Relaxed structures: HfZr3S8

Hydrostatic pressure was applied to HfZr3S8. The atoms and the lattice relaxed at each pressure.

HfZr3S8 (P-4m2), at 1.5 GPa, relaxed in PBEsol (Quantum ESPRESSO):
{"group": "P-4m2", "cell": {"a": 4.341, "c": 12.521}, "sites": [["Hf", "1c", 0.5, 0.5, 0.5], ["S", "2g", 0, 0.5, 0.1468], ["S", "2g", 0, 0.5, 0.3976], ["S", "2g", 0, 0.5, 0.6465], ["S", "2g", 0, 0.5, 0.8966], ["Zr", "1b", 0.5, 0.5, 0], ["Zr", "2e", 0, 0, 0.25]]}

HfZr3S8 (P-4m2), at 3 GPa, relaxed in PBEsol (Quantum ESPRESSO):
{"group": "P-4m2", "cell": {"a": 4.324, "c": 12.452}, "sites": [["Hf", "1c", 0.5, 0.5, 0.5], ["S", "2g", 0, 0.5, 0.1461], ["S", "2g", 0, 0.5, 0.3969], ["S", "2g", 0, 0.5, 0.6458], ["S", "2g", 0, 0.5, 0.896], ["Zr", "1b", 0.5, 0.5, 0], ["Zr", "2e", 0, 0, 0.25]]}

HfZr3S8 (P-4m2), at 6 GPa, relaxed in PBEsol (Quantum ESPRESSO):
{"group": "P-4m2", "cell": {"a": 4.292, "c": 12.329}, "sites": [["Hf", "1c", 0.5, 0.5, 0.5], ["S", "2g", 0, 0.5, 0.1449], ["S", "2g", 0, 0.5, 0.3957], ["S", "2g", 0, 0.5, 0.6447], ["S", "2g", 0, 0.5, 0.8948], ["Zr", "1b", 0.5, 0.5, 0], ["Zr", "2e", 0, 0, 0.25]]}
